MgLaSn2 (P4/mmm)

The starting structure is a calculated one from the Alexandria database (agm001214733).

How was it computed?
Our DFT code relaxed the cell in r2SCAN, with our DFT code's soft PAW datasets, plane waves to 500 eV, Gaussian smearing of 0.1 eV. A copy was also relaxed with the hybrid HSE06 (our DFT code), PBEsol (our DFT code) and the machine-learned potential MACE-MPA-0.

Computing times, on virtual CPUs of a shared AMD EPYC server
Method | k-points | One run
r2SCAN (our DFT code) | 9×9×9 | 30 s on 1 CPU
r2SCAN (VASP) | 9×9×9 | not given
PBEsol (our DFT code) | 9×9×9 | 22 s on 1 CPU
SCAN (VASP) | 9×9×9 | not given
HSE06 (our DFT code) | 7×7×7 | 46 s on 4 CPUs
MACE-MPA-0 | n/a | under 1 s on 1 CPU
One run is the wall time to compute the 4-atom cell from scratch, at fixed geometry with those k-points, plus any analysis of its bands, orbitals and charges, which differs between methods.

HSE06 tends to make a metal's bands too wide and its moments too large, so a GGA is often nearer to measurement. The density of states is a broadened average over interpolated bands, and can be 20% or more from the value at the Fermi level itself.

Where are the atoms?
The crystal is tetragonal (P4/mmm). Its primitive cell in extended XYZ format, in Å:
4
Lattice="4.8806 0 0 0 4.8806 0 0 0 4.5367" pbc="T T T"
Mg 2.44 2.44 0
Sn 0 2.44 2.268
Sn 2.44 0 2.268
La 0 0 0

What does the calculation predict?
Formation energy (eV/atom): r2SCAN gives −0.575, HSE06 gives −0.595, PBEsol gives −0.612, MACE-MPA-0 gives −0.571
Volume per atom (Å³): r2SCAN gives 27.02, HSE06 gives 26.69, PBEsol gives 26.01, MACE-MPA-0 gives 26.85
Bulk modulus (GPa): HSE06 gives 56, PBEsol gives 58, MACE-MPA-0 gives 47
Density of states at E_F (states/eV per atom): r2SCAN gives 0.54, HSE06 gives 0.55, PBEsol gives 0.57
Shear modulus (GPa): HSE06 gives 29, PBEsol gives 33, MACE-MPA-0 gives 26
Debye temperature from elasticity (K): HSE06 gives 241, PBEsol gives 253, MACE-MPA-0 gives 227

It has no band gap in r2SCAN, and the states at the Fermi level are mainly Sn p and La d. It has none in HSE06 either.

What is known of its stability?
At 0 K, r2SCAN finds no imaginary vibration at the zone centre, though MACE-MPA-0 finds it unstable, with imaginary vibration in a supercell of 32 atoms (down to 49i cm⁻¹).